Relaxed structures: RbK2InCl4

In RbK2InCl4, every Rb atom was replaced by Cs or Tl. Each began in the structure of RbK2InCl4, and the atoms and the lattice relaxed within its symmetry.

RbK2InCl4 (P2/m), relaxed in HSE06 (our DFT code):
{"group": "P2/m", "cell": {"a": 7.887, "b": 4.56, "c": 7.928, "beta": 109.32}, "sites": [["Cl", "2m", 0.2494, 0, 0.7408], ["Cl", "2n", 0.2567, 0.5, 0.2602], ["In", "1e", 0.5, 0.5, 0], ["K", "1f", 0, 0.5, 0.5], ["K", "1g", 0.5, 0, 0.5], ["Rb", "1a", 0, 0, 0]]}

RbK2InCl4 (P2/m), relaxed in LDA (GPAW):
{"group": "P2/m", "cell": {"a": 7.512, "b": 4.348, "c": 7.589, "beta": 109.27}, "sites": [["Cl", "2m", 0.2503, 0, 0.7403], ["Cl", "2n", 0.2583, 0.5, 0.2616], ["In", "1e", 0.5, 0.5, 0], ["K", "1f", 0, 0.5, 0.5], ["K", "1g", 0.5, 0, 0.5], ["Rb", "1a", 0, 0, 0]]}

RbK2InCl4 (P2/m), relaxed in r2SCAN+rVV10 (our DFT code):
{"group": "P2/m", "cell": {"a": 7.714, "b": 4.465, "c": 7.82, "beta": 109.21}, "sites": [["Cl", "2m", 0.2492, 0, 0.7393], ["Cl", "2n", 0.2574, 0.5, 0.2619], ["In", "1e", 0.5, 0.5, 0], ["K", "1f", 0, 0.5, 0.5], ["K", "1g", 0.5, 0, 0.5], ["Rb", "1a", 0, 0, 0]]}

CsK2InCl4 (P2/m), relaxed in PBEsol (our DFT code):
{"group": "P2/m", "cell": {"a": 7.827, "b": 4.525, "c": 7.918, "beta": 109.18}, "sites": [["Cl", "2m", 0.2571, 0, 0.7384], ["Cl", "2n", 0.2691, 0.5, 0.2693], ["Cs", "1a", 0, 0, 0], ["In", "1e", 0.5, 0.5, 0], ["K", "1f", 0, 0.5, 0.5], ["K", "1g", 0.5, 0, 0.5]]}

CsK2InCl4 (P2/m), relaxed in r2SCAN (our DFT code):
{"group": "P2/m", "cell": {"a": 7.901, "b": 4.566, "c": 8.054, "beta": 109.04}, "sites": [["Cl", "2m", 0.2557, 0, 0.7353], ["Cl", "2n", 0.2692, 0.5, 0.2724], ["Cs", "1a", 0, 0, 0], ["In", "1e", 0.5, 0.5, 0], ["K", "1f", 0, 0.5, 0.5], ["K", "1g", 0.5, 0, 0.5]]}

CsK2InCl4 (P2/m), relaxed in LDA (GPAW):
{"group": "P2/m", "cell": {"a": 7.606, "b": 4.398, "c": 7.746, "beta": 109.07}, "sites": [["Cl", "2m", 0.2568, 0, 0.7357], ["Cl", "2n", 0.2706, 0.5, 0.2726], ["Cs", "1a", 0, 0, 0], ["In", "1e", 0.5, 0.5, 0], ["K", "1f", 0, 0.5, 0.5], ["K", "1g", 0.5, 0, 0.5]]}

CsK2InCl4 (P2/m), relaxed in r2SCAN+rVV10 (our DFT code):
{"group": "P2/m", "cell": {"a": 7.8, "b": 4.51, "c": 8.0, "beta": 108.95}, "sites": [["Cl", "2m", 0.2556, 0, 0.7345], ["Cl", "2n", 0.2696, 0.5, 0.2733], ["Cs", "1a", 0, 0, 0], ["In", "1e", 0.5, 0.5, 0], ["K", "1f", 0, 0.5, 0.5], ["K", "1g", 0.5, 0, 0.5]]}

TlK2InCl4 (P2/m), relaxed in PBEsol (our DFT code):
{"group": "P2/m", "cell": {"a": 7.673, "b": 4.431, "c": 7.731, "beta": 109.32}, "sites": [["Cl", "2m", 0.2489, 0, 0.7435], ["Cl", "2n", 0.2535, 0.5, 0.257], ["In", "1e", 0.5, 0.5, 0], ["K", "1f", 0, 0.5, 0.5], ["K", "1g", 0.5, 0, 0.5], ["Tl", "1a", 0, 0, 0]]}

TlK2InCl4 (P2/m), relaxed in r2SCAN (our DFT code):
{"group": "P2/m", "cell": {"a": 7.748, "b": 4.475, "c": 7.855, "beta": 109.2}, "sites": [["Cl", "2m", 0.2477, 0, 0.7406], ["Cl", "2n", 0.2541, 0.5, 0.2596], ["In", "1e", 0.5, 0.5, 0], ["K", "1f", 0, 0.5, 0.5], ["K", "1g", 0.5, 0, 0.5], ["Tl", "1a", 0, 0, 0]]}

TlK2InCl4 (P2/m), relaxed in LDA (GPAW):
{"group": "P2/m", "cell": {"a": 7.457, "b": 4.308, "c": 7.56, "beta": 109.22}, "sites": [["Cl", "2m", 0.2479, 0, 0.7411], ["Cl", "2n", 0.254, 0.5, 0.2592], ["In", "1e", 0.5, 0.5, 0], ["K", "1f", 0, 0.5, 0.5], ["K", "1g", 0.5, 0, 0.5], ["Tl", "1a", 0, 0, 0]]}

TlK2InCl4 (P2/m), relaxed in r2SCAN+rVV10 (our DFT code):
{"group": "P2/m", "cell": {"a": 7.653, "b": 4.421, "c": 7.802, "beta": 109.1}, "sites": [["Cl", "2m", 0.2474, 0, 0.7398], ["Cl", "2n", 0.2543, 0.5, 0.2604], ["In", "1e", 0.5, 0.5, 0], ["K", "1f", 0, 0.5, 0.5], ["K", "1g", 0.5, 0, 0.5], ["Tl", "1a", 0, 0, 0]]}

CsK2InCl4 (P2/m), held on the lattice of RbK2InCl4, relaxed in HSE06 (our DFT code):
{"group": "P2/m", "cell": {"a": 7.886, "b": 4.559, "c": 7.927, "beta": 109.32}, "sites": [["Cl", "2m", 0.2547, 0, 0.7354], ["Cl", "2n", 0.268, 0.5, 0.2714], ["Cs", "1a", 0, 0, 0], ["In", "1e", 0.5, 0.5, 0], ["K", "1f", 0, 0.5, 0.5], ["K", "1g", 0.5, 0, 0.5]]}

CsK2InCl4 (P2/m), held on the lattice of RbK2InCl4, relaxed in PBEsol (our DFT code):
{"group": "P2/m", "cell": {"a": 7.727, "b": 4.47, "c": 7.776, "beta": 109.31}, "sites": [["Cl", "2m", 0.2567, 0, 0.737], ["Cl", "2n", 0.2695, 0.5, 0.2707], ["Cs", "1a", 0, 0, 0], ["In", "1e", 0.5, 0.5, 0], ["K", "1f", 0, 0.5, 0.5], ["K", "1g", 0.5, 0, 0.5]]}

CsK2InCl4 (P2/m), held on the lattice of RbK2InCl4, relaxed in r2SCAN (our DFT code):
{"group": "P2/m", "cell": {"a": 7.799, "b": 4.513, "c": 7.882, "beta": 109.25}, "sites": [["Cl", "2m", 0.2554, 0, 0.734], ["Cl", "2n", 0.2698, 0.5, 0.2737], ["Cs", "1a", 0, 0, 0], ["In", "1e", 0.5, 0.5, 0], ["K", "1f", 0, 0.5, 0.5], ["K", "1g", 0.5, 0, 0.5]]}

CsK2InCl4 (P2/m), held on the lattice of RbK2InCl4, relaxed in LDA (GPAW):
{"group": "P2/m", "cell": {"a": 7.513, "b": 4.348, "c": 7.589, "beta": 109.27}, "sites": [["Cl", "2m", 0.2564, 0, 0.7343], ["Cl", "2n", 0.2711, 0.5, 0.2741], ["Cs", "1a", 0, 0, 0], ["In", "1e", 0.5, 0.5, 0], ["K", "1f", 0, 0.5, 0.5], ["K", "1g", 0.5, 0, 0.5]]}

CsK2InCl4 (P2/m), held on the lattice of RbK2InCl4, relaxed in r2SCAN+rVV10 (our DFT code):
{"group": "P2/m", "cell": {"a": 7.714, "b": 4.465, "c": 7.819, "beta": 109.21}, "sites": [["Cl", "2m", 0.2553, 0, 0.7333], ["Cl", "2n", 0.2701, 0.5, 0.2745], ["Cs", "1a", 0, 0, 0], ["In", "1e", 0.5, 0.5, 0], ["K", "1f", 0, 0.5, 0.5], ["K", "1g", 0.5, 0, 0.5]]}
